Relaxed structures: Sr2Ag4GaSn3

In Sr2Ag4GaSn3, one Sn atom in 9 (4-fold site) was replaced by In or Sb. All runs used one cell of 30 atoms, in which the atoms and the lattice relaxed.

Sr2Ag4GaSn3 (C222), relaxed in PBEsol (doubtful: the k-mesh, or the interpolation on it, may be too coarse):
{"group": "C222", "cell": {"a": 6.372, "b": 6.405, "c": 11.65}, "sites": [["Ag", "2a", 0, 0, 0], ["Ag", "2b", 0, 0.5, 0], ["Ag", "4k", 0.25, 0.25, 0.367], ["Ga", "2c", 0, 0.5, 0.5], ["Sn", "2d", 0, 0, 0.5], ["Sn", "4k", 0.25, 0.25, 0.1358], ["Sr", "4k", 0.25, 0.25, 0.7496]]}

In substituting for Sn (4-fold site) in Sr2Ag4GaSn3 (C222), 1 in 9, relaxed in PBEsol:
{"group": "C222", "cell": {"a": 6.464, "b": 19.283, "c": 11.447}, "sites": [["Ag", "2a", 0, 0, 0], ["Ag", "2b", 0, 0.5, 0], ["Ag", "4g", 0, 0.1665, 0], ["Ag", "4g", 0, 0.3337, 0], ["Ag", "4k", 0.25, 0.25, 0.3691], ["Ag", "8l", 0.2491, 0.4166, 0.6303], ["Ga", "2c", 0, 0.5, 0.5], ["Ga", "4h", 0, 0.1655, 0.5], ["In", "2d", 0, 0, 0.5], ["Sn", "4h", 0, 0.3327, 0.5], ["Sn", "4k", 0.25, 0.25, 0.1346], ["Sn", "8l", 0.2488, 0.083, 0.8646], ["Sr", "4k", 0.25, 0.25, 0.7506], ["Sr", "8l", 0.2485, 0.4162, 0.2487]]}

Sb substituting for Sn (4-fold site) in Sr2Ag4GaSn3 (C222), 1 in 9, relaxed in PBEsol (doubtful: the k-mesh, or the interpolation on it, may be too coarse):
{"group": "C222", "cell": {"a": 6.413, "b": 19.208, "c": 11.623}, "sites": [["Ag", "2a", 0, 0, 0], ["Ag", "2b", 0, 0.5, 0], ["Ag", "4g", 0, 0.1657, 0], ["Ag", "4g", 0, 0.3345, 0], ["Ag", "4k", 0.25, 0.25, 0.3648], ["Ag", "8l", 0.2496, 0.0846, 0.6321], ["Ga", "2c", 0, 0.5, 0.5], ["Ga", "4h", 0, 0.1693, 0.5], ["Sb", "2d", 0, 0, 0.5], ["Sn", "4h", 0, 0.3324, 0.5], ["Sn", "4k", 0.25, 0.25, 0.1337], ["Sn", "8l", 0.2498, 0.4171, 0.8636], ["Sr", "4k", 0.25, 0.25, 0.7515], ["Sr", "8l", 0.2497, 0.0833, 0.2514]]}
